Relaxed structures: LiYS2

In LiYS2, every S atom was replaced by Se or Te. Each began in the structure of LiYS2, and the atoms and the lattice relaxed within its symmetry.

LiYS2 (I41/amd), relaxed in r2SCAN (VASP):
{"group": "I4_1/amd", "origin": 2, "cell": {"a": 5.427, "c": 11.142}, "sites": [["Li", "4b", 0, 0.25, 0.375], ["S", "8e", 0, 0.25, 0.1195], ["Y", "4a", 0, 0.25, 0.875]]}

LiYS2 (I41/amd), relaxed in AM05 (SIESTA):
{"group": "I4_1/amd", "origin": 2, "cell": {"a": 5.387, "c": 11.003}, "sites": [["Li", "4b", 0, 0.25, 0.375], ["S", "8e", 0, 0.25, 0.1203], ["Y", "4a", 0, 0.25, 0.875]]}

LiYSe2 (I41/amd), relaxed in r2SCAN (VASP):
{"group": "I4_1/amd", "origin": 2, "cell": {"a": 5.671, "c": 11.575}, "sites": [["Li", "4b", 0, 0.25, 0.375], ["Se", "8e", 0, 0.25, 0.1209], ["Y", "4a", 0, 0.25, 0.875]]}

LiYSe2 (I41/amd), relaxed in PBEsol (Quantum ESPRESSO):
{"group": "I4_1/amd", "origin": 2, "cell": {"a": 5.618, "c": 11.368}, "sites": [["Li", "4b", 0, 0.25, 0.375], ["Se", "8e", 0, 0.25, 0.123], ["Y", "4a", 0, 0.25, 0.875]]}

LiYSe2 (I41/amd), relaxed in AM05 (SIESTA):
{"group": "I4_1/amd", "origin": 2, "cell": {"a": 5.627, "c": 11.44}, "sites": [["Li", "4b", 0, 0.25, 0.375], ["Se", "8e", 0, 0.25, 0.1218], ["Y", "4a", 0, 0.25, 0.875]]}

LiYTe2 (I41/amd), relaxed in PBEsol (Quantum ESPRESSO):
{"group": "I4_1/amd", "origin": 2, "cell": {"a": 6.045, "c": 12.122}, "sites": [["Li", "4b", 0, 0.25, 0.375], ["Te", "8e", 0, 0.25, 0.1251], ["Y", "4a", 0, 0.25, 0.875]]}

LiYTe2 (I41/amd), relaxed in AM05 (SIESTA):
{"group": "I4_1/amd", "origin": 2, "cell": {"a": 6.048, "c": 12.173}, "sites": [["Li", "4b", 0, 0.25, 0.375], ["Te", "8e", 0, 0.25, 0.1241], ["Y", "4a", 0, 0.25, 0.875]]}

LiYSe2 (I41/amd), held on the lattice of LiYS2, relaxed in r2SCAN (VASP):
{"group": "I4_1/amd", "origin": 2, "cell": {"a": 5.427, "c": 11.142}, "sites": [["Li", "4b", 0, 0.25, 0.375], ["Se", "8e", 0, 0.25, 0.1271], ["Y", "4a", 0, 0.25, 0.875]]}

LiYSe2 (I41/amd), held on the lattice of LiYS2, relaxed in PBEsol (Quantum ESPRESSO):
{"group": "I4_1/amd", "origin": 2, "cell": {"a": 5.378, "c": 10.964}, "sites": [["Li", "4b", 0, 0.25, 0.375], ["Se", "8e", 0, 0.25, 0.1287], ["Y", "4a", 0, 0.25, 0.875]]}

LiYSe2 (I41/amd), held on the lattice of LiYS2, relaxed in AM05 (SIESTA):
{"group": "I4_1/amd", "origin": 2, "cell": {"a": 5.387, "c": 11.003}, "sites": [["Li", "4b", 0, 0.25, 0.375], ["Se", "8e", 0, 0.25, 0.1281], ["Y", "4a", 0, 0.25, 0.875]]}
